Relaxed structures: Li2N2S3O3

A uniaxial stress strained Li2N2S3O3 along [100]. Positive strain is tensile. Indices refer to the conventional cell of the ordered crystal (C2). The atoms and the rest of the lattice relaxed, so that the only stress is the imposed one.

Li2N2S3O3 (C2), -1% uniaxial strain along [100], relaxed in LDA:
{"group": "C2", "cell": {"a": 9.116, "b": 5.126, "c": 6.196, "beta": 120.27}, "sites": [["Li", "4c", 0.1986, 0.7923, 0.7799], ["N", "2a", 0, 0.7153, 0], ["N", "2b", 0, 0.2217, 0.5], ["O", "2b", 0, 0.9722, 0.5], ["O", "4c", 0.1116, 0.5928, 0.9794], ["S", "2a", 0, 0.0412, 0], ["S", "4c", 0.1643, 0.3897, 0.528]]}

Li2N2S3O3 (C2), +1% uniaxial strain along [100], relaxed in LDA:
{"group": "C2", "cell": {"a": 9.3, "b": 5.103, "c": 6.204, "beta": 120.87}, "sites": [["Li", "4c", 0.1969, 0.2931, 0.2815], ["N", "2a", 0, 0.7227, 0], ["N", "2b", 0, 0.2148, 0.5], ["O", "2a", 0, 0.472, 0], ["O", "4c", 0.1092, 0.0918, 0.4791], ["S", "2b", 0, 0.542, 0.5], ["S", "4c", 0.1626, 0.8892, 0.0302]]}

Li2N2S3O3 (C2), +2% uniaxial strain along [100], relaxed in LDA (doubtful):
{"group": "C2", "cell": {"a": 9.392, "b": 5.094, "c": 6.211, "beta": 121.18}, "sites": [["Li", "4c", 0.1959, 0.2935, 0.2822], ["N", "2a", 0, 0.7232, 0], ["N", "2b", 0, 0.2146, 0.5], ["O", "2a", 0, 0.472, 0], ["O", "4c", 0.1079, 0.0914, 0.4788], ["S", "2b", 0, 0.5424, 0.5], ["S", "4c", 0.1619, 0.8889, 0.0316]]}

Li2N2S3O3 (C2), +2% uniaxial strain along [100], other dimensions held, relaxed in LDA:
{"group": "C2", "cell": {"a": 9.393, "b": 5.114, "c": 6.232, "beta": 121.07}, "sites": [["Li", "4c", 0.1948, 0.2925, 0.2805], ["N", "2a", 0, 0.723, 0], ["N", "2b", 0, 0.2154, 0.5], ["O", "2a", 0, 0.4728, 0], ["O", "4c", 0.1075, 0.0927, 0.4779], ["S", "2b", 0, 0.5422, 0.5], ["S", "4c", 0.162, 0.8882, 0.0317]]}
